Relaxed structures: MgCdSn2O6

Hydrostatic pressure was applied to MgCdSn2O6. The atoms and the lattice relaxed at each pressure.

MgCdSn2O6 (R3), at 4 GPa, relaxed in PBE (VASP):
{"group": "R3", "cell": {"a": 5.418, "c": 14.419}, "sites": [["Cd", "3a", 0, 0, 0.3713], ["Mg", "3a", 0, 0, 0.643], ["O", "9b", 0.0046, 0.314, 0.2438], ["O", "9b", 0.0268, 0.6244, 0.4166], ["Sn", "3a", 0, 0, 0.1527], ["Sn", "3a", 0, 0, 0.8519]]}

MgCdSn2O6 (R3), at 8 GPa, relaxed in PBE (VASP):
{"group": "R3", "cell": {"a": 5.386, "c": 14.214}, "sites": [["Cd", "3a", 0, 0, 0.6275], ["Mg", "3a", 0, 0, 0.357], ["O", "9b", 0.0247, 0.3517, 0.4225], ["O", "9b", 0.07, 0.7096, 0.9176], ["Sn", "3a", 0, 0, 0.1473], ["Sn", "3a", 0, 0, 0.8478]]}

MgCdSn2O6 (R3), at 16 GPa, relaxed in PBE (VASP):
{"group": "R3", "cell": {"a": 5.334, "c": 13.845}, "sites": [["Cd", "3a", 0, 0, 0.6248], ["Mg", "3a", 0, 0, 0.3572], ["O", "9b", 0.026, 0.3502, 0.4221], ["O", "9b", 0.0717, 0.7107, 0.9192], ["Sn", "3a", 0, 0, 0.1457], ["Sn", "3a", 0, 0, 0.8485]]}
